Relaxed structures: InGaZnO4

A uniaxial stress strained InGaZnO4 along [11-20]. Positive strain is tensile. Indices refer to the conventional cell of the ordered crystal (R3m). The atoms and the rest of the lattice relaxed, so that the only stress is the imposed one.

InGaZnO4 (R3m), -0.5% uniaxial strain along [11-20], relaxed in PBEsol (VASP):
{"group": "Cm", "cell": {"a": 5.758, "b": 3.301, "c": 8.825, "beta": 102.62}, "sites": [["Ga", "2a", 0.2131, 0, 0.6387], ["In", "2a", 0.4969, 0.5, 0.9909], ["O", "2a", 0.1354, 0, 0.4093], ["O", "2a", 0.2053, 0.5, 0.1146], ["O", "2a", 0.288, 0, 0.8661], ["O", "2a", 0.38, 0.5, 0.6369], ["Zn", "2a", 0.2813, 0.5, 0.3435]]}

InGaZnO4 (R3m), -1% uniaxial strain along [11-20], relaxed in PBEsol (VASP):
{"group": "Cm", "cell": {"a": 5.771, "b": 3.284, "c": 8.839, "beta": 102.67}, "sites": [["Ga", "2a", 0.2868, 0.5, 0.3613], ["In", "2a", 0.0032, 0, 0.0091], ["O", "2a", 0.1189, 0, 0.363], ["O", "2a", 0.2127, 0.5, 0.1341], ["O", "2a", 0.2941, 0, 0.8852], ["O", "2a", 0.3655, 0.5, 0.5905], ["Zn", "2a", 0.2188, 0, 0.6568]]}

InGaZnO4 (R3m), -1.5% uniaxial strain along [11-20], relaxed in PBEsol (VASP):
{"group": "Cm", "cell": {"a": 5.783, "b": 3.268, "c": 8.853, "beta": 102.74}, "sites": [["Ga", "2a", 0.2867, 0.5, 0.3613], ["In", "2a", 0.0032, 0, 0.0092], ["O", "2a", 0.1178, 0, 0.3629], ["O", "2a", 0.2134, 0.5, 0.1342], ["O", "2a", 0.2936, 0, 0.8851], ["O", "2a", 0.3665, 0.5, 0.5903], ["Zn", "2a", 0.2188, 0, 0.657]]}

InGaZnO4 (R3m), -1.5% uniaxial strain along [11-20], other dimensions held, relaxed in PBEsol (VASP):
{"group": "Cm", "cell": {"a": 5.746, "b": 3.268, "c": 8.811, "beta": 102.56}, "sites": [["Ga", "2a", 0.2868, 0.5, 0.3614], ["In", "2a", 0.0034, 0, 0.009], ["O", "2a", 0.1187, 0, 0.3629], ["O", "2a", 0.213, 0.5, 0.1342], ["O", "2a", 0.2943, 0, 0.8849], ["O", "2a", 0.3654, 0.5, 0.5906], ["Zn", "2a", 0.2183, 0, 0.657]]}
